Relaxed structures: HfIr2Zn

In HfIr2Zn, one Zn atom in 8 was replaced by Li, Al or Ga. All runs used one cell of 32 atoms, in which the atoms and the lattice relaxed.

HfIr2Zn (Fm-3m), relaxed in r2SCAN (our DFT code):
{"group": "Fm-3m", "cell": {"a": 6.27}, "sites": [["Hf", "4a", 0, 0, 0], ["Ir", "8c", 0.25, 0.25, 0.25], ["Zn", "4b", 0, 0, 0.5]]}

HfIr2Zn (Fm-3m), relaxed in PBEsol (our DFT code):
{"group": "Fm-3m", "cell": {"a": 6.241}, "sites": [["Hf", "4a", 0, 0, 0], ["Ir", "8c", 0.25, 0.25, 0.25], ["Zn", "4b", 0, 0, 0.5]]}

HfIr2Zn (Fm-3m), relaxed in SOGGA (VASP):
{"group": "Fm-3m", "cell": {"a": 6.219}, "sites": [["Hf", "4a", 0, 0, 0], ["Ir", "8c", 0.25, 0.25, 0.25], ["Zn", "4b", 0, 0, 0.5]]}

HfIr2Zn (Fm-3m), relaxed in r2SCAN+SOC (our DFT code):
{"group": "Fm-3m", "cell": {"a": 6.268}, "sites": [["Hf", "4a", 0, 0, 0], ["Ir", "8c", 0.25, 0.25, 0.25], ["Zn", "4b", 0, 0, 0.5]]}

HfIr2Zn (Fm-3m), relaxed in HSE06 (our DFT code):
{"group": "Fm-3m", "cell": {"a": 6.269}, "sites": [["Hf", "4a", 0, 0, 0], ["Ir", "8c", 0.25, 0.25, 0.25], ["Zn", "4b", 0, 0, 0.5]]}

Li substituting for Zn in HfIr2Zn (Fm-3m), 1 in 8, relaxed in r2SCAN (our DFT code):
{"group": "Fm-3m", "cell": {"a": 12.527}, "sites": [["Hf", "8c", 0.25, 0.25, 0.25], ["Hf", "24e", 0, 0, 0.2504], ["Ir", "32f", 0.1245, 0.1245, 0.3755], ["Ir", "32f", 0.1251, 0.1251, 0.1251], ["Li", "4b", 0, 0, 0.5], ["Zn", "4a", 0, 0, 0], ["Zn", "24d", 0, 0.25, 0.25]]}

Li substituting for Zn in HfIr2Zn (Fm-3m), 1 in 8, relaxed in PBEsol (our DFT code):
{"group": "Fm-3m", "cell": {"a": 12.47}, "sites": [["Hf", "8c", 0.25, 0.25, 0.25], ["Hf", "24e", 0, 0, 0.2503], ["Ir", "32f", 0.1244, 0.1244, 0.3756], ["Ir", "32f", 0.1251, 0.1251, 0.1251], ["Li", "4b", 0, 0, 0.5], ["Zn", "4a", 0, 0, 0], ["Zn", "24d", 0, 0.25, 0.25]]}

Li substituting for Zn in HfIr2Zn (Fm-3m), 1 in 8, relaxed in SOGGA (VASP):
{"group": "Fm-3m", "cell": {"a": 12.424}, "sites": [["Hf", "8c", 0.25, 0.25, 0.25], ["Hf", "24e", 0, 0, 0.2503], ["Ir", "32f", 0.1244, 0.1244, 0.3756], ["Ir", "32f", 0.1251, 0.1251, 0.1251], ["Li", "4b", 0, 0, 0.5], ["Zn", "4a", 0, 0, 0], ["Zn", "24d", 0, 0.25, 0.25]]}

Li substituting for Zn in HfIr2Zn (Fm-3m), 1 in 8, relaxed in r2SCAN+SOC (our DFT code):
{"group": "Fm-3m", "cell": {"a": 12.525}, "sites": [["Hf", "8c", 0.25, 0.25, 0.25], ["Hf", "24e", 0, 0, 0.2504], ["Ir", "32f", 0.1245, 0.1245, 0.3755], ["Ir", "32f", 0.1251, 0.1251, 0.1251], ["Li", "4b", 0, 0, 0.5], ["Zn", "4a", 0, 0, 0], ["Zn", "24d", 0, 0.25, 0.25]]}

Li substituting for Zn in HfIr2Zn (Fm-3m), 1 in 8, relaxed in HSE06 (our DFT code):
{"group": "Fm-3m", "cell": {"a": 12.523}, "sites": [["Hf", "8c", 0.25, 0.25, 0.25], ["Hf", "24e", 0, 0, 0.2506], ["Ir", "32f", 0.1244, 0.1244, 0.3756], ["Ir", "32f", 0.125, 0.125, 0.125], ["Li", "4b", 0, 0, 0.5], ["Zn", "4a", 0, 0, 0], ["Zn", "24d", 0, 0.25, 0.25]]}

Al substituting for Zn in HfIr2Zn (Fm-3m), 1 in 8, relaxed in r2SCAN (our DFT code):
{"group": "Fm-3m", "cell": {"a": 12.544}, "sites": [["Al", "4b", 0, 0, 0.5], ["Hf", "8c", 0.25, 0.25, 0.25], ["Hf", "24e", 0, 0, 0.2484], ["Ir", "32f", 0.1236, 0.1236, 0.3764], ["Ir", "32f", 0.1255, 0.1255, 0.1255], ["Zn", "4a", 0, 0, 0], ["Zn", "24d", 0, 0.25, 0.25]]}

Al substituting for Zn in HfIr2Zn (Fm-3m), 1 in 8, relaxed in PBEsol (our DFT code):
{"group": "Fm-3m", "cell": {"a": 12.49}, "sites": [["Al", "4b", 0, 0, 0.5], ["Hf", "8c", 0.25, 0.25, 0.25], ["Hf", "24e", 0, 0, 0.2483], ["Ir", "32f", 0.1237, 0.1237, 0.3763], ["Ir", "32f", 0.1255, 0.1255, 0.1255], ["Zn", "4a", 0, 0, 0], ["Zn", "24d", 0, 0.25, 0.25]]}

Al substituting for Zn in HfIr2Zn (Fm-3m), 1 in 8, relaxed in SOGGA (VASP):
{"group": "Fm-3m", "cell": {"a": 12.444}, "sites": [["Al", "4b", 0, 0, 0.5], ["Hf", "8c", 0.25, 0.25, 0.25], ["Hf", "24e", 0, 0, 0.2484], ["Ir", "32f", 0.1238, 0.1238, 0.3762], ["Ir", "32f", 0.1255, 0.1255, 0.1255], ["Zn", "4a", 0, 0, 0], ["Zn", "24d", 0, 0.25, 0.25]]}

Al substituting for Zn in HfIr2Zn (Fm-3m), 1 in 8, relaxed in r2SCAN+SOC (our DFT code):
{"group": "Fm-3m", "cell": {"a": 12.542}, "sites": [["Al", "4b", 0, 0, 0.5], ["Hf", "8c", 0.25, 0.25, 0.25], ["Hf", "24e", 0, 0, 0.2484], ["Ir", "32f", 0.1236, 0.1236, 0.3764], ["Ir", "32f", 0.1255, 0.1255, 0.1255], ["Zn", "4a", 0, 0, 0], ["Zn", "24d", 0, 0.25, 0.25]]}

Al substituting for Zn in HfIr2Zn (Fm-3m), 1 in 8, relaxed in HSE06 (our DFT code):
{"group": "Fm-3m", "cell": {"a": 12.54}, "sites": [["Al", "4b", 0, 0, 0.5], ["Hf", "8c", 0.25, 0.25, 0.25], ["Hf", "24e", 0, 0, 0.2484], ["Ir", "32f", 0.1235, 0.1235, 0.3765], ["Ir", "32f", 0.1255, 0.1255, 0.1255], ["Zn", "4a", 0, 0, 0], ["Zn", "24d", 0, 0.25, 0.25]]}

Ga substituting for Zn in HfIr2Zn (Fm-3m), 1 in 8, relaxed in r2SCAN (our DFT code):
{"group": "Fm-3m", "cell": {"a": 12.546}, "sites": [["Ga", "4b", 0, 0, 0.5], ["Hf", "8c", 0.25, 0.25, 0.25], ["Hf", "24e", 0, 0, 0.2489], ["Ir", "32f", 0.1244, 0.1244, 0.3756], ["Ir", "32f", 0.1253, 0.1253, 0.1253], ["Zn", "4a", 0, 0, 0], ["Zn", "24d", 0, 0.25, 0.25]]}

Ga substituting for Zn in HfIr2Zn (Fm-3m), 1 in 8, relaxed in PBEsol (our DFT code):
{"group": "Fm-3m", "cell": {"a": 12.492}, "sites": [["Ga", "4b", 0, 0, 0.5], ["Hf", "8c", 0.25, 0.25, 0.25], ["Hf", "24e", 0, 0, 0.2489], ["Ir", "32f", 0.1245, 0.1245, 0.3755], ["Ir", "32f", 0.1253, 0.1253, 0.1253], ["Zn", "4a", 0, 0, 0], ["Zn", "24d", 0, 0.25, 0.25]]}

Ga substituting for Zn in HfIr2Zn (Fm-3m), 1 in 8, relaxed in SOGGA (VASP):
{"group": "Fm-3m", "cell": {"a": 12.445}, "sites": [["Ga", "4b", 0, 0, 0.5], ["Hf", "8c", 0.25, 0.25, 0.25], ["Hf", "24e", 0, 0, 0.2489], ["Ir", "32f", 0.1245, 0.1245, 0.3755], ["Ir", "32f", 0.1252, 0.1252, 0.1252], ["Zn", "4a", 0, 0, 0], ["Zn", "24d", 0, 0.25, 0.25]]}

Ga substituting for Zn in HfIr2Zn (Fm-3m), 1 in 8, relaxed in r2SCAN+SOC (our DFT code):
{"group": "Fm-3m", "cell": {"a": 12.545}, "sites": [["Ga", "4b", 0, 0, 0.5], ["Hf", "8c", 0.25, 0.25, 0.25], ["Hf", "24e", 0, 0, 0.2489], ["Ir", "32f", 0.1244, 0.1244, 0.3756], ["Ir", "32f", 0.1252, 0.1252, 0.1252], ["Zn", "4a", 0, 0, 0], ["Zn", "24d", 0, 0.25, 0.25]]}

Ga substituting for Zn in HfIr2Zn (Fm-3m), 1 in 8, relaxed in HSE06 (our DFT code):
{"group": "Fm-3m", "cell": {"a": 12.543}, "sites": [["Ga", "4b", 0, 0, 0.5], ["Hf", "8c", 0.25, 0.25, 0.25], ["Hf", "24e", 0, 0, 0.2489], ["Ir", "32f", 0.1243, 0.1243, 0.3757], ["Ir", "32f", 0.1252, 0.1252, 0.1252], ["Zn", "4a", 0, 0, 0], ["Zn", "24d", 0, 0.25, 0.25]]}
